Relaxed structures: Ta2Si

In Ta2Si, every Si atom was replaced by Be or Co. Each began in the structure of Ta2Si, and the atoms and the lattice relaxed within its symmetry.

Ta2Be (I4/mcm), relaxed in PBE (Quantum ESPRESSO):
{"group": "I4/mcm", "cell": {"a": 6.04, "c": 4.894}, "sites": [["Be", "4a", 0, 0, 0.25], ["Ta", "8h", 0.1607, 0.3393, 0.5]]}

Ta2Co (I4/mcm), held on the lattice of Ta2Si, relaxed in PBEsol (VASP):
{"group": "I4/mcm", "cell": {"a": 6.141, "c": 5.038}, "sites": [["Co", "4a", 0, 0, 0.25], ["Ta", "8h", 0.1618, 0.3382, 0]]}

Ta2Co (I4/mcm), held on the lattice of Ta2Si, relaxed in PBE (Quantum ESPRESSO):
{"group": "I4/mcm", "cell": {"a": 6.189, "c": 5.081}, "sites": [["Co", "4a", 0, 0, 0.25], ["Ta", "8h", 0.1619, 0.3381, 0]]}
